Hexagonal RbBrCl2 from first principles

The starting structure is a calculated one from the Alexandria database (agm003612123).

How was it computed?
The geometry is from r2SCAN (our DFT code, 500 eV cutoff) under symmetry constraints. Single-point runs followed with the hybrid HSE06 (VASP). Values from PBEsol (VASP) follow a separate relaxation.

Computing times, on virtual CPUs of a shared AMD EPYC server
Method | k-points | One run
r2SCAN (our DFT code) | 5×5×2 | 34 s on 1 CPU
PBEsol (VASP) | 5×5×2 | not given
rSCAN (GPAW) | 5×5×2 | not given
mTASK (VASP) | 5×5×2 | not given
HISS (our DFT code) | 3×3×1 | 38 s on 1 CPU
HSE06 (VASP) | 3×3×1 | not given
One run is the wall time to compute the 8-atom cell from scratch, at fixed geometry with those k-points, plus any analysis of its bands, orbitals and charges, which differs between methods.

The formation energy's elemental references include the Br2 molecule.

Where are the atoms?
The crystal is hexagonal (P63/mmc). Its primitive cell in extended XYZ format, in Å:
8
Lattice="5.3573 0 0 -2.6786 4.6395 0 0 0 14.5627" pbc="T T T"
Cl 0 3.093 1.228
Cl 2.679 1.547 13.335
Cl 2.679 1.547 8.509
Cl 0 3.093 6.053
Br 0 3.093 3.641
Br 2.679 1.547 10.922
Rb 0 0 0
Rb 0 0 7.281

Rb has 6 Cl at 3.33 Å.

What is known of its stability?
At 0 K, r2SCAN finds a vibration that is very soft or unstable.

What does the calculation predict?
Property | Method and value
Band gap (eV) | r2SCAN gives 2.79, HSE06 gives 3.80, PBEsol gives 2.50
Formation energy (eV/atom) | r2SCAN gives −1.233, PBEsol gives −1.139
Volume per atom (Å³) | r2SCAN gives 45.24, PBEsol gives 43.90
Mean static permittivity | r2SCAN gives 5.8, PBEsol gives 5.7
Harmonic-mean electron mass (m_e) | r2SCAN gives 1.441, PBEsol gives 1.259
Long-wavelength refractive index | r2SCAN gives 1.54, PBEsol gives 1.58

In r2SCAN the gap is direct; the valence edge is mainly Br p and Cl p; the conduction edge is mainly Br p and Cl p. mTASK in the program VASP disagrees on the harmonic-mean electron mass, giving 2.752 m_e.